Relaxed structures: CaHfSi2

Films of CaHfSi2 with (010) faces were cut to different thicknesses. Each has the bulk's composition, and bare surfaces. Indices refer to the conventional cell of the ordered crystal (Amm2). The in-plane lattice was held at the bulk's, and all atoms relaxed.

The (010) surface of CaHfSi2 (Amm2), 4.0 Å film, relaxed in LDA (GPAW):
8
Lattice="10.1428 0 0 0 3.6734 0 0 0 14.9986" pbc="T T F"
Ca 6.421 0 6.077
Si 9.48 0 6.484
Si 0.854 1.837 6.648
Hf 3.53 1.837 6.914
Hf 8.602 1.837 8.084
Si 5.926 1.837 8.35
Si 4.409 0 8.515
Ca 1.349 0 8.922

The (010) surface of CaHfSi2 (Amm2), 6.0 Å film, relaxed in LDA (GPAW):
12
Lattice="10.1428 0 0 0 3.6734 0 0 0 16.9971" pbc="T T F"
Ca 6.425 0 6.189
Si 0.722 1.837 6.417
Si 9.382 0 6.579
Hf 3.591 1.837 6.801
Ca 1.516 0 8.499
Si 4.382 0 8.499
Si 5.966 1.837 8.499
Hf 8.752 1.837 8.499
Hf 3.591 1.837 10.196
Si 9.382 0 10.418
Si 0.722 1.837 10.58
Ca 6.425 0 10.808

The (010) surface of CaHfSi2 (Amm2), 8.0 Å film, relaxed in LDA (GPAW):
16
Lattice="10.1428 0 0 0 3.6734 0 0 0 18.9957" pbc="T T F"
Ca 6.419 0 6.128
Si 0.718 1.837 6.406
Si 9.378 0 6.584
Hf 3.553 1.837 6.744
Si 5.907 1.837 8.34
Ca 1.506 0 8.529
Si 4.303 0 8.519
Hf 8.788 1.837 8.534
Ca 6.578 0 10.467
Si 9.374 0 10.477
Hf 3.716 1.837 10.462
Si 0.836 1.837 10.656
Hf 8.625 1.837 12.251
Si 4.307 0 12.412
Si 5.789 1.837 12.589
Ca 1.347 0 12.867

The (010) surface of CaHfSi2 (Amm2), 10.0 Å film, relaxed in LDA (GPAW):
20
Lattice="10.1428 0 0 0 3.6734 0 0 0 20.9942" pbc="T T F"
Ca 6.406 0 6.148
Si 0.71 1.837 6.403
Si 9.368 0 6.591
Hf 3.556 1.837 6.753
Si 5.902 1.837 8.362
Ca 1.505 0 8.505
Si 4.288 0 8.535
Hf 8.751 1.837 8.511
Ca 6.581 0 10.497
Si 9.347 0 10.497
Si 0.764 1.837 10.497
Hf 3.764 1.837 10.497
Ca 1.505 0 12.49
Si 4.288 0 12.459
Hf 8.751 1.837 12.483
Si 5.902 1.837 12.632
Hf 3.556 1.837 14.241
Si 9.368 0 14.404
Si 0.71 1.837 14.591
Ca 6.406 0 14.846
